Relaxed structures: BaRu2As2

In BaRu2As2, every Ru atom was replaced by Ni, Zn or Rh. Each began in the structure of BaRu2As2, and the atoms and the lattice relaxed within its symmetry.

BaRu2As2 (I4/mmm), relaxed in optB86b-vdW (VASP):
{"group": "I4/mmm", "cell": {"a": 4.175, "c": 12.121}, "sites": [["As", "4e", 0, 0, 0.3528], ["Ba", "2a", 0, 0, 0], ["Ru", "4d", 0, 0.5, 0.25]]}

BaRu2As2 (I4/mmm), relaxed in rSCAN (VASP):
{"group": "I4/mmm", "cell": {"a": 4.165, "c": 12.389}, "sites": [["As", "4e", 0, 0, 0.3493], ["Ba", "2a", 0, 0, 0], ["Ru", "4d", 0, 0.5, 0.25]]}

BaNi2As2 (I4/mmm), relaxed in optB86b-vdW (VASP):
{"group": "I4/mmm", "cell": {"a": 4.124, "c": 11.63}, "sites": [["As", "4e", 0, 0, 0.3481], ["Ba", "2a", 0, 0, 0], ["Ni", "4d", 0, 0.5, 0.25]]}

BaNi2As2 (I4/mmm), relaxed in rSCAN (VASP):
{"group": "I4/mmm", "cell": {"a": 4.095, "c": 11.947}, "sites": [["As", "4e", 0, 0, 0.3441], ["Ba", "2a", 0, 0, 0], ["Ni", "4d", 0, 0.5, 0.25]]}

BaZn2As2 (I4/mmm), relaxed in optB86b-vdW (VASP):
{"group": "I4/mmm", "cell": {"a": 4.116, "c": 13.466}, "sites": [["As", "4e", 0, 0, 0.3656], ["Ba", "2a", 0, 0, 0], ["Zn", "4d", 0, 0.5, 0.25]]}

BaZn2As2 (I4/mmm), relaxed in rSCAN (VASP):
{"group": "I4/mmm", "cell": {"a": 4.11, "c": 13.63}, "sites": [["As", "4e", 0, 0, 0.3619], ["Ba", "2a", 0, 0, 0], ["Zn", "4d", 0, 0.5, 0.25]]}

BaRh2As2 (I4/mmm), relaxed in optB86b-vdW (VASP):
{"group": "I4/mmm", "cell": {"a": 4.054, "c": 12.841}, "sites": [["As", "4e", 0, 0, 0.3586], ["Ba", "2a", 0, 0, 0], ["Rh", "4d", 0, 0.5, 0.25]]}

BaRh2As2 (I4/mmm), relaxed in rSCAN (VASP):
{"group": "I4/mmm", "cell": {"a": 4.052, "c": 13.037}, "sites": [["As", "4e", 0, 0, 0.3554], ["Ba", "2a", 0, 0, 0], ["Rh", "4d", 0, 0.5, 0.25]]}

BaNi2As2 (I4/mmm), held on the lattice of BaRu2As2, relaxed in r2SCAN (our DFT code):
{"group": "I4/mmm", "cell": {"a": 4.162, "c": 12.404}, "sites": [["As", "4e", 0, 0, 0.34], ["Ba", "2a", 0, 0, 0], ["Ni", "4d", 0, 0.5, 0.25]]}

BaNi2As2 (I4/mmm), held on the lattice of BaRu2As2, relaxed in PBEsol (our DFT code):
{"group": "I4/mmm", "cell": {"a": 4.142, "c": 12.056}, "sites": [["As", "4e", 0, 0, 0.3427], ["Ba", "2a", 0, 0, 0], ["Ni", "4d", 0, 0.5, 0.25]]}

BaNi2As2 (I4/mmm), held on the lattice of BaRu2As2, relaxed in optB86b-vdW (VASP):
{"group": "I4/mmm", "cell": {"a": 4.175, "c": 12.121}, "sites": [["As", "4e", 0, 0, 0.344], ["Ba", "2a", 0, 0, 0], ["Ni", "4d", 0, 0.5, 0.25]]}

BaNi2As2 (I4/mmm), held on the lattice of BaRu2As2, relaxed in rSCAN (VASP):
{"group": "I4/mmm", "cell": {"a": 4.165, "c": 12.39}, "sites": [["As", "4e", 0, 0, 0.3397], ["Ba", "2a", 0, 0, 0], ["Ni", "4d", 0, 0.5, 0.25]]}
